Relaxed structures: Rb4TlF5

In Rb4TlF5, every Rb atom was replaced by K or Cs. Each began in the structure of Rb4TlF5, and the atoms and the lattice relaxed within its symmetry.

Rb4TlF5 (I4), relaxed in WC (GPAW):
{"group": "I4", "cell": {"a": 8.819, "c": 5.654}, "sites": [["F", "2a", 0, 0, 0.0771], ["F", "8c", 0.098, 0.2982, 0.4965], ["Rb", "8c", 0.101, 0.2984, 0.9987], ["Tl", "2a", 0, 0, 0.5069]]}

Rb4TlF5 (I4), relaxed in r2SCAN+D4 (our DFT code):
{"group": "I4", "cell": {"a": 8.824, "c": 5.664}, "sites": [["F", "2a", 0, 0, 0.0876], ["F", "8c", 0.0983, 0.2992, 0.494], ["Rb", "8c", 0.1005, 0.2982, 0.9968], ["Tl", "2a", 0, 0, 0.5141]]}

K4TlF5 (I4), relaxed in PBEsol (our DFT code):
{"group": "I4", "cell": {"a": 8.469, "c": 5.36}, "sites": [["F", "2a", 0, 0, 0.0101], ["F", "8c", 0.1029, 0.3069, 0.5059], ["K", "8c", 0.1025, 0.3008, 0.0061], ["Tl", "2a", 0, 0, 0.5068]]}

K4TlF5 (I4), relaxed in WC (GPAW):
{"group": "I4", "cell": {"a": 8.466, "c": 5.359}, "sites": [["F", "2a", 0, 0, 0.0131], ["F", "8c", 0.1026, 0.3065, 0.5055], ["K", "8c", 0.1025, 0.3006, 0.0058], ["Tl", "2a", 0, 0, 0.5068]]}

Cs4TlF5 (I4), relaxed in PBEsol (our DFT code):
{"group": "I4", "cell": {"a": 9.217, "c": 5.978}, "sites": [["Cs", "8c", 0.1003, 0.2969, 0.9951], ["F", "2a", 0, 0, 0.1056], ["F", "8c", 0.0942, 0.2898, 0.4934], ["Tl", "2a", 0, 0, 0.5053]]}

Cs4TlF5 (I4), relaxed in WC (GPAW):
{"group": "I4", "cell": {"a": 9.219, "c": 5.985}, "sites": [["Cs", "8c", 0.1002, 0.2966, 0.9946], ["F", "2a", 0, 0, 0.1092], ["F", "8c", 0.0938, 0.2891, 0.4928], ["Tl", "2a", 0, 0, 0.5062]]}

Cs4TlF5 (I4), relaxed in r2SCAN+D4 (our DFT code):
{"group": "I4", "cell": {"a": 9.26, "c": 6.017}, "sites": [["Cs", "8c", 0.0991, 0.2964, 0.9932], ["F", "2a", 0, 0, 0.1179], ["F", "8c", 0.0938, 0.2888, 0.4906], ["Tl", "2a", 0, 0, 0.5119]]}

K4TlF5 (I4), held on the lattice of Rb4TlF5, relaxed in r2SCAN (our DFT code):
{"group": "I4", "cell": {"a": 8.848, "c": 5.681}, "sites": [["F", "2a", 0, 0, 0.0654], ["F", "8c", 0.104, 0.3074, 0.4966], ["K", "8c", 0.1025, 0.3019, 0.0036], ["Tl", "2a", 0, 0, 0.4991]]}

K4TlF5 (I4), held on the lattice of Rb4TlF5, relaxed in PBEsol (our DFT code):
{"group": "I4", "cell": {"a": 8.816, "c": 5.644}, "sites": [["F", "2a", 0, 0, 0.0562], ["F", "8c", 0.1029, 0.3058, 0.4988], ["K", "8c", 0.1024, 0.3016, 0.0044], ["Tl", "2a", 0, 0, 0.496]]}

K4TlF5 (I4), held on the lattice of Rb4TlF5, relaxed in WC (GPAW):
{"group": "I4", "cell": {"a": 8.82, "c": 5.654}, "sites": [["F", "2a", 0, 0, 0.0601], ["F", "8c", 0.1028, 0.3053, 0.4978], ["K", "8c", 0.1028, 0.3016, 0.0046], ["Tl", "2a", 0, 0, 0.4953]]}
